Relaxed structures: Mn4Ir7Ge6

In Mn4Ir7Ge6, one Ir atom in 14 (6-fold site) was replaced by Cu or Ag. All runs used one cell of 34 atoms, in which the atoms and the lattice relaxed.

Cu substituting for Ir (6-fold site) in Mn4Ir7Ge6 (Im-3m), 1 in 14, spin-polarized, not the ground state, relaxed in r2SCAN:
{"group": "Pm-3m", "cell": {"a": 8.034}, "sites": [["Cu", "1a", 0, 0, 0], ["Ge", "6e", 0, 0, 0.3071], ["Ge", "6f", 0.1932, 0.5, 0.5], ["Ir", "1b", 0.5, 0.5, 0.5], ["Ir", "12h", 0, 0.2507, 0.5], ["Mn", "8g", 0.2526, 0.2526, 0.2526]]}

Cu substituting for Ir (6-fold site) in Mn4Ir7Ge6 (Im-3m), 1 in 14, spin-polarized, not the ground state, relaxed in PBEsol:
{"group": "Pm-3m", "cell": {"a": 7.945}, "sites": [["Cu", "1a", 0, 0, 0], ["Ge", "6e", 0, 0, 0.3027], ["Ge", "6f", 0.1931, 0.5, 0.5], ["Ir", "1b", 0.5, 0.5, 0.5], ["Ir", "12h", 0, 0.2492, 0.5], ["Mn", "8g", 0.2564, 0.2564, 0.2564]]}

Ag substituting for Ir (6-fold site) in Mn4Ir7Ge6 (Im-3m), 1 in 14, spin-polarized, not the ground state, relaxed in r2SCAN:
{"group": "Pm-3m", "cell": {"a": 8.076}, "sites": [["Ag", "1a", 0, 0, 0], ["Ge", "6e", 0, 0, 0.3165], ["Ge", "6f", 0.1937, 0.5, 0.5], ["Ir", "1b", 0.5, 0.5, 0.5], ["Ir", "12h", 0, 0.2523, 0.5], ["Mn", "8g", 0.2514, 0.2514, 0.2514]]}

Ag substituting for Ir (6-fold site) in Mn4Ir7Ge6 (Im-3m), 1 in 14, spin-polarized, not the ground state, relaxed in PBEsol:
{"group": "Pm-3m", "cell": {"a": 7.991}, "sites": [["Ag", "1a", 0, 0, 0], ["Ge", "6e", 0, 0, 0.3128], ["Ge", "6f", 0.1939, 0.5, 0.5], ["Ir", "1b", 0.5, 0.5, 0.5], ["Ir", "12h", 0, 0.2512, 0.5], ["Mn", "8g", 0.2545, 0.2545, 0.2545]]}
